Relaxed structures: Ga7P6As

In Ga7P6As, every P atom was replaced by N or Sb. Each began in the structure of Ga7P6As, and the atoms and the lattice relaxed within its symmetry.

Ga7P6As (R3m), relaxed in LDA (CP2K):
{"group": "R3m", "cell": {"a": 3.842, "c": 65.878}, "sites": [["As", "3a", 0, 0, 0.8215], ["Ga", "3a", 0, 0, 0], ["Ga", "3a", 0, 0, 0.1416], ["Ga", "3a", 0, 0, 0.2861], ["Ga", "3a", 0, 0, 0.4278], ["Ga", "3a", 0, 0, 0.5722], ["Ga", "3a", 0, 0, 0.7139], ["Ga", "3a", 0, 0, 0.8584], ["P", "3a", 0, 0, 0.1061], ["P", "3a", 0, 0, 0.2506], ["P", "3a", 0, 0, 0.3922], ["P", "3a", 0, 0, 0.5367], ["P", "3a", 0, 0, 0.6784], ["P", "3a", 0, 0, 0.9645]]}

Ga7N6As (R3m), relaxed in LDA (CP2K):
{"group": "R3m", "cell": {"a": 3.225, "c": 57.986}, "sites": [["As", "3a", 0, 0, 0.1762], ["Ga", "3a", 0, 0, 0.0004], ["Ga", "3a", 0, 0, 0.1332], ["Ga", "3a", 0, 0, 0.2895], ["Ga", "3a", 0, 0, 0.4221], ["Ga", "3a", 0, 0, 0.5786], ["Ga", "3a", 0, 0, 0.7113], ["Ga", "3a", 0, 0, 0.8677], ["N", "3a", 0, 0, 0.0339], ["N", "3a", 0, 0, 0.323], ["N", "3a", 0, 0, 0.4561], ["N", "3a", 0, 0, 0.612], ["N", "3a", 0, 0, 0.7449], ["N", "3a", 0, 0, 0.9011]]}

Ga7Sb6As (R3m), relaxed in LDA (CP2K):
{"group": "R3m", "cell": {"a": 4.245, "c": 72.681}, "sites": [["As", "3a", 0, 0, 0.1786], ["Ga", "3a", 0, 0, 0], ["Ga", "3a", 0, 0, 0.145], ["Ga", "3a", 0, 0, 0.285], ["Ga", "3a", 0, 0, 0.43], ["Ga", "3a", 0, 0, 0.57], ["Ga", "3a", 0, 0, 0.715], ["Ga", "3a", 0, 0, 0.8549], ["Sb", "3a", 0, 0, 0.0361], ["Sb", "3a", 0, 0, 0.3211], ["Sb", "3a", 0, 0, 0.466], ["Sb", "3a", 0, 0, 0.6061], ["Sb", "3a", 0, 0, 0.7511], ["Sb", "3a", 0, 0, 0.8911]]}
